Relaxed structures: SnO2

The crystal structure of SnO2 at 6 GPa was changed from P6222 to P41212 or rutile. The composition was held, and the atoms and the lattice relaxed at 6 GPa within each structure's symmetry.

SnO2 (P6222), at 6 GPa, relaxed in PBE (VASP):
{"group": "P6_222", "cell": {"a": 5.262, "c": 7.307}, "sites": [["O", "6j", 0.1698, 0.3397, 0.5], ["Sn", "3c", 0, 0.5, "2/3"]]}

SnO2 (P41212), at 6 GPa, relaxed in PBE (VASP):
{"group": "P4_12_12", "cell": {"a": 4.766, "c": 6.45}, "sites": [["O", "8b", 0.1938, 0.8057, 0], ["Sn", "4a", 0, 0, 0.25]]}

SnO2 (P42/mnm), at 6 GPa, relaxed in PBE (VASP):
{"group": "P4_2/mnm", "cell": {"a": 4.766, "c": 3.225}, "sites": [["O", "4f", 0.194, 0.806, 0.5], ["Sn", "2a", 0, 0, 0]]}
